Relaxed structures: Ag2Al2S3Te

A uniaxial stress strained Ag2Al2S3Te along [001]. Positive strain is tensile. Indices refer to the conventional cell of the ordered crystal (C2). The atoms and the rest of the lattice relaxed, so that the only stress is the imposed one.

Ag2Al2S3Te (C2), relaxed in HSE06 (VASP):
{"group": "C2", "cell": {"a": 12.067, "b": 5.819, "c": 6.028, "beta": 117.46}, "sites": [["Ag", "4c", 0.1378, 0.0011, 0.8684], ["Al", "4c", 0.1321, 0.5426, 0.3978], ["S", "2b", 0, 0.7402, 0.5], ["S", "4c", 0.2499, 0.286, 0.6983], ["Te", "2a", 0, 0.3028, 0]]}

Ag2Al2S3Te (C2), relaxed in PBEsol (VASP):
{"group": "C2", "cell": {"a": 12.096, "b": 5.717, "c": 5.892, "beta": 117.01}, "sites": [["Ag", "4c", 0.1405, 0.0003, 0.8674], ["Al", "4c", 0.1315, 0.5438, 0.3973], ["S", "2b", 0, 0.7501, 0.5], ["S", "4c", 0.2498, 0.7861, 0.2915], ["Te", "2a", 0, 0.292, 0]]}

Ag2Al2S3Te (C2), relaxed in MS-PBEl (VASP):
{"group": "C2", "cell": {"a": 12.172, "b": 5.828, "c": 6.027, "beta": 117.43}, "sites": [["Ag", "4c", 0.1337, 0.008, 0.8615], ["Al", "4c", 0.1326, 0.5407, 0.3983], ["S", "2b", 0, 0.738, 0.5], ["S", "4c", 0.2487, 0.7853, 0.2982], ["Te", "2a", 0, 0.2965, 0]]}

Ag2Al2S3Te (C2), -0.8% uniaxial strain along [001], relaxed in HSE06 (VASP):
{"group": "C2", "cell": {"a": 12.09, "b": 5.832, "c": 5.98, "beta": 117.18}, "sites": [["Ag", "4c", 0.1373, 0.0013, 0.8673], ["Al", "4c", 0.1323, 0.5426, 0.398], ["S", "2b", 0, 0.7397, 0.5], ["S", "4c", 0.2499, 0.7861, 0.3009], ["Te", "2a", 0, 0.3027, 0]]}

Ag2Al2S3Te (C2), -0.8% uniaxial strain along [001], relaxed in PBEsol (VASP):
{"group": "C2", "cell": {"a": 12.118, "b": 5.732, "c": 5.845, "beta": 116.73}, "sites": [["Ag", "4c", 0.1399, 0.0006, 0.866], ["Al", "4c", 0.1317, 0.5436, 0.3975], ["S", "2b", 0, 0.7493, 0.5], ["S", "4c", 0.2496, 0.7862, 0.2908], ["Te", "2a", 0, 0.292, 0]]}

Ag2Al2S3Te (C2), -0.8% uniaxial strain along [001], relaxed in r2SCAN (VASP):
{"group": "C2", "cell": {"a": 12.053, "b": 5.801, "c": 5.976, "beta": 117.13}, "sites": [["Ag", "4c", 0.1403, 0.999, 0.8709], ["Al", "4c", 0.1317, 0.5437, 0.3974], ["S", "2b", 0, 0.7438, 0.5], ["S", "4c", 0.2493, 0.2863, 0.6991], ["Te", "2a", 0, 0.3006, 0]]}

Ag2Al2S3Te (C2), -0.8% uniaxial strain along [001], relaxed in MS-PBEl (VASP):
{"group": "C2", "cell": {"a": 12.191, "b": 5.84, "c": 5.979, "beta": 117.15}, "sites": [["Ag", "4c", 0.1333, 0.0075, 0.8618], ["Al", "4c", 0.1328, 0.5409, 0.3985], ["S", "2b", 0, 0.738, 0.5], ["S", "4c", 0.2487, 0.7854, 0.2974], ["Te", "2a", 0, 0.2968, 0]]}

Ag2Al2S3Te (C2), +0.8% uniaxial strain along [001], relaxed in HSE06 (VASP):
{"group": "C2", "cell": {"a": 12.043, "b": 5.808, "c": 6.076, "beta": 117.73}, "sites": [["Ag", "4c", 0.1383, 0.0009, 0.8692], ["Al", "4c", 0.1319, 0.5427, 0.3976], ["S", "2b", 0, 0.7406, 0.5], ["S", "4c", 0.2498, 0.2859, 0.6976], ["Te", "2a", 0, 0.3028, 0]]}

Ag2Al2S3Te (C2), +0.8% uniaxial strain along [001], relaxed in PBEsol (VASP):
{"group": "C2", "cell": {"a": 12.074, "b": 5.702, "c": 5.94, "beta": 117.28}, "sites": [["Ag", "4c", 0.1411, 0, 0.8687], ["Al", "4c", 0.1312, 0.5439, 0.3971], ["S", "2b", 0, 0.7508, 0.5], ["S", "4c", 0.2499, 0.7859, 0.2923], ["Te", "2a", 0, 0.292, 0]]}

Ag2Al2S3Te (C2), +0.8% uniaxial strain along [001], relaxed in r2SCAN (VASP):
{"group": "C2", "cell": {"a": 12.003, "b": 5.776, "c": 6.073, "beta": 117.67}, "sites": [["Ag", "4c", 0.1418, 0.9979, 0.8744], ["Al", "4c", 0.1311, 0.5441, 0.3969], ["S", "2b", 0, 0.7457, 0.5], ["S", "4c", 0.2486, 0.2858, 0.6971], ["Te", "2a", 0, 0.301, 0]]}

Ag2Al2S3Te (C2), +0.8% uniaxial strain along [001], relaxed in MS-PBEl (VASP):
{"group": "C2", "cell": {"a": 12.142, "b": 5.812, "c": 6.075, "beta": 117.6}, "sites": [["Ag", "4c", 0.135, 0.0055, 0.8681], ["Al", "4c", 0.1321, 0.5418, 0.3983], ["S", "2b", 0, 0.741, 0.5], ["S", "4c", 0.25, 0.2844, 0.6997], ["Te", "2a", 0, 0.2982, 0]]}

Ag2Al2S3Te (C2), +1.6% uniaxial strain along [001], relaxed in HSE06 (VASP):
{"group": "C2", "cell": {"a": 12.02, "b": 5.797, "c": 6.124, "beta": 118.01}, "sites": [["Ag", "4c", 0.1388, 0.0008, 0.87], ["Al", "4c", 0.1316, 0.5427, 0.3974], ["S", "2b", 0, 0.741, 0.5], ["S", "4c", 0.2497, 0.2858, 0.6968], ["Te", "2a", 0, 0.3028, 0]]}

Ag2Al2S3Te (C2), +1.6% uniaxial strain along [001], relaxed in PBEsol (VASP):
{"group": "C2", "cell": {"a": 12.052, "b": 5.688, "c": 5.987, "beta": 117.56}, "sites": [["Ag", "4c", 0.1418, 0.9997, 0.87], ["Al", "4c", 0.1309, 0.544, 0.3968], ["S", "2b", 0, 0.7515, 0.5], ["S", "4c", 0.2499, 0.2858, 0.7068], ["Te", "2a", 0, 0.2919, 0]]}

Ag2Al2S3Te (C2), +1.6% uniaxial strain along [001], relaxed in r2SCAN (VASP):
{"group": "C2", "cell": {"a": 11.976, "b": 5.764, "c": 6.121, "beta": 117.95}, "sites": [["Ag", "4c", 0.1425, 0.9974, 0.876], ["Al", "4c", 0.1308, 0.5443, 0.3967], ["S", "2b", 0, 0.7465, 0.5], ["S", "4c", 0.2483, 0.2856, 0.6961], ["Te", "2a", 0, 0.3012, 0]]}

Ag2Al2S3Te (C2), +1.6% uniaxial strain along [001], relaxed in MS-PBEl (VASP):
{"group": "C2", "cell": {"a": 12.132, "b": 5.804, "c": 6.124, "beta": 117.93}, "sites": [["Ag", "4c", 0.1344, 0.0079, 0.8634], ["Al", "4c", 0.1321, 0.5407, 0.3979], ["S", "2b", 0, 0.739, 0.5], ["S", "4c", 0.2491, 0.7848, 0.3001], ["Te", "2a", 0, 0.2966, 0]]}

Ag2Al2S3Te (C2), +1.6% uniaxial strain along [001], other dimensions held, relaxed in HSE06 (VASP):
{"group": "C2", "cell": {"a": 12.109, "b": 5.82, "c": 6.124, "beta": 117.84}, "sites": [["Ag", "4c", 0.1373, 0.0022, 0.8678], ["Al", "4c", 0.132, 0.5423, 0.3979], ["S", "2b", 0, 0.7388, 0.5], ["S", "4c", 0.2499, 0.7856, 0.3034], ["Te", "2a", 0, 0.3035, 0]]}

Ag2Al2S3Te (C2), +1.6% uniaxial strain along [001], other dimensions held, relaxed in PBEsol (VASP):
{"group": "C2", "cell": {"a": 12.136, "b": 5.717, "c": 5.987, "beta": 117.38}, "sites": [["Ag", "4c", 0.1404, 0.0008, 0.8683], ["Al", "4c", 0.1313, 0.5436, 0.3974], ["S", "2b", 0, 0.7497, 0.5], ["S", "4c", 0.2498, 0.7856, 0.2929], ["Te", "2a", 0, 0.2927, 0]]}

Ag2Al2S3Te (C2), +1.6% uniaxial strain along [001], other dimensions held, relaxed in r2SCAN (VASP):
{"group": "C2", "cell": {"a": 12.07, "b": 5.789, "c": 6.121, "beta": 117.79}, "sites": [["Ag", "4c", 0.1407, 0.9993, 0.8728], ["Al", "4c", 0.1313, 0.5436, 0.3972], ["S", "2b", 0, 0.7436, 0.5], ["S", "4c", 0.249, 0.2857, 0.6965], ["Te", "2a", 0, 0.3016, 0]]}

Ag2Al2S3Te (C2), +1.6% uniaxial strain along [001], other dimensions held, relaxed in MS-PBEl (VASP):
{"group": "C2", "cell": {"a": 12.214, "b": 5.828, "c": 6.124, "beta": 117.8}, "sites": [["Ag", "4c", 0.133, 0.0094, 0.8614], ["Al", "4c", 0.1324, 0.5403, 0.3983], ["S", "2b", 0, 0.7369, 0.5], ["S", "4c", 0.2487, 0.7847, 0.3002], ["Te", "2a", 0, 0.2969, 0]]}
